Relaxed structures: W6IrAl

In W6IrAl, every W atom was replaced by V or Nb. Each began in the structure of W6IrAl, and the atoms and the lattice relaxed within its symmetry.

W6IrAl (Pm-3), relaxed in AM05 (VASP):
{"group": "Pm-3", "cell": {"a": 4.939}, "sites": [["Al", "1a", 0, 0, 0], ["Ir", "1b", 0.5, 0.5, 0.5], ["W", "6f", 0, 0.5, 0.2479]]}

W6IrAl (Pm-3), relaxed in r2SCAN+SOC (our DFT code):
{"group": "Pm-3", "cell": {"a": 4.984}, "sites": [["Al", "1a", 0, 0, 0], ["Ir", "1b", 0.5, 0.5, 0.5], ["W", "6f", 0, 0.5, 0.2479]]}

W6IrAl (Pm-3), relaxed in MS-B86bl (VASP):
{"group": "Pm-3", "cell": {"a": 4.975}, "sites": [["Al", "1a", 0, 0, 0], ["Ir", "1b", 0.5, 0.5, 0.5], ["W", "6f", 0, 0.5, 0.2484]]}

W6IrAl (Pm-3), relaxed in HSE12 (our DFT code):
{"group": "Pm-3", "cell": {"a": 4.965}, "sites": [["Al", "1a", 0, 0, 0], ["Ir", "1b", 0.5, 0.5, 0.5], ["W", "6f", 0, 0.5, 0.2472]]}

W6IrAl (Pm-3), relaxed in HSE06 (our DFT code):
{"group": "Pm-3", "cell": {"a": 4.971}, "sites": [["Al", "1a", 0, 0, 0], ["Ir", "1b", 0.5, 0.5, 0.5], ["W", "6f", 0, 0.5, 0.2474]]}

W6IrAl (Pm-3), relaxed in LDA (SIESTA):
{"group": "Pm-3", "cell": {"a": 4.94}, "sites": [["Al", "1a", 0, 0, 0], ["Ir", "1b", 0.5, 0.5, 0.5], ["W", "6f", 0, 0.5, 0.248]]}

V6IrAl (Pm-3), relaxed in AM05 (VASP):
{"group": "Pm-3", "cell": {"a": 4.732}, "sites": [["Al", "1a", 0, 0, 0], ["Ir", "1b", 0.5, 0.5, 0.5], ["V", "6f", 0, 0.5, 0.2526]]}

V6IrAl (Pm-3), relaxed in MS-B86bl (VASP):
{"group": "Pm-3", "cell": {"a": 4.766}, "sites": [["Al", "1a", 0, 0, 0], ["Ir", "1b", 0.5, 0.5, 0.5], ["V", "6f", 0, 0.5, 0.2546]]}

V6IrAl (Pm-3), relaxed in HSE12 (our DFT code):
{"group": "Pm-3", "cell": {"a": 4.726}, "sites": [["Al", "1a", 0, 0, 0], ["Ir", "1b", 0.5, 0.5, 0.5], ["V", "6f", 0, 0.5, 0.2534]]}

Nb6IrAl (Pm-3), relaxed in r2SCAN (our DFT code):
{"group": "Pm-3", "cell": {"a": 5.16}, "sites": [["Al", "1a", 0, 0, 0], ["Ir", "1b", 0.5, 0.5, 0.5], ["Nb", "6f", 0, 0.5, 0.2536]]}

Nb6IrAl (Pm-3), relaxed in AM05 (VASP):
{"group": "Pm-3", "cell": {"a": 5.135}, "sites": [["Al", "1a", 0, 0, 0], ["Ir", "1b", 0.5, 0.5, 0.5], ["Nb", "6f", 0, 0.5, 0.2533]]}

Nb6IrAl (Pm-3), relaxed in r2SCAN+SOC (our DFT code):
{"group": "Pm-3", "cell": {"a": 5.161}, "sites": [["Al", "1a", 0, 0, 0], ["Ir", "1b", 0.5, 0.5, 0.5], ["Nb", "6f", 0, 0.5, 0.2536]]}

Nb6IrAl (Pm-3), relaxed in MS-B86bl (VASP):
{"group": "Pm-3", "cell": {"a": 5.147}, "sites": [["Al", "1a", 0, 0, 0], ["Ir", "1b", 0.5, 0.5, 0.5], ["Nb", "6f", 0, 0.5, 0.2541]]}

Nb6IrAl (Pm-3), relaxed in HSE12 (our DFT code):
{"group": "Pm-3", "cell": {"a": 5.136}, "sites": [["Al", "1a", 0, 0, 0], ["Ir", "1b", 0.5, 0.5, 0.5], ["Nb", "6f", 0, 0.5, 0.2537]]}

Nb6IrAl (Pm-3), relaxed in HSE06 (our DFT code):
{"group": "Pm-3", "cell": {"a": 5.141}, "sites": [["Al", "1a", 0, 0, 0], ["Ir", "1b", 0.5, 0.5, 0.5], ["Nb", "6f", 0, 0.5, 0.2537]]}

Nb6IrAl (Pm-3), relaxed in LDA (SIESTA):
{"group": "Pm-3", "cell": {"a": 5.095}, "sites": [["Al", "1a", 0, 0, 0], ["Ir", "1b", 0.5, 0.5, 0.5], ["Nb", "6f", 0, 0.5, 0.2531]]}

Nb6IrAl (Pm-3), held on the lattice of W6IrAl, relaxed in r2SCAN (our DFT code):
{"group": "Pm-3", "cell": {"a": 4.982}, "sites": [["Al", "1a", 0, 0, 0], ["Ir", "1b", 0.5, 0.5, 0.5], ["Nb", "6f", 0, 0.5, 0.253]]}

Nb6IrAl (Pm-3), held on the lattice of W6IrAl, relaxed in PBEsol (our DFT code):
{"group": "Pm-3", "cell": {"a": 4.964}, "sites": [["Al", "1a", 0, 0, 0], ["Ir", "1b", 0.5, 0.5, 0.5], ["Nb", "6f", 0, 0.5, 0.2529]]}

Nb6IrAl (Pm-3), held on the lattice of W6IrAl, relaxed in AM05 (VASP):
{"group": "Pm-3", "cell": {"a": 4.939}, "sites": [["Al", "1a", 0, 0, 0], ["Ir", "1b", 0.5, 0.5, 0.5], ["Nb", "6f", 0, 0.5, 0.2521]]}

Nb6IrAl (Pm-3), held on the lattice of W6IrAl, relaxed in r2SCAN+SOC (our DFT code):
{"group": "Pm-3", "cell": {"a": 4.984}, "sites": [["Al", "1a", 0, 0, 0], ["Ir", "1b", 0.5, 0.5, 0.5], ["Nb", "6f", 0, 0.5, 0.2529]]}

Nb6IrAl (Pm-3), held on the lattice of W6IrAl, relaxed in MS-B86bl (VASP):
{"group": "Pm-3", "cell": {"a": 4.974}, "sites": [["Al", "1a", 0, 0, 0], ["Ir", "1b", 0.5, 0.5, 0.5], ["Nb", "6f", 0, 0.5, 0.2532]]}

Nb6IrAl (Pm-3), held on the lattice of W6IrAl, relaxed in HSE12 (our DFT code):
{"group": "Pm-3", "cell": {"a": 4.965}, "sites": [["Al", "1a", 0, 0, 0], ["Ir", "1b", 0.5, 0.5, 0.5], ["Nb", "6f", 0, 0.5, 0.2531]]}

Nb6IrAl (Pm-3), held on the lattice of W6IrAl, relaxed in HSE06 (our DFT code):
{"group": "Pm-3", "cell": {"a": 4.971}, "sites": [["Al", "1a", 0, 0, 0], ["Ir", "1b", 0.5, 0.5, 0.5], ["Nb", "6f", 0, 0.5, 0.2531]]}
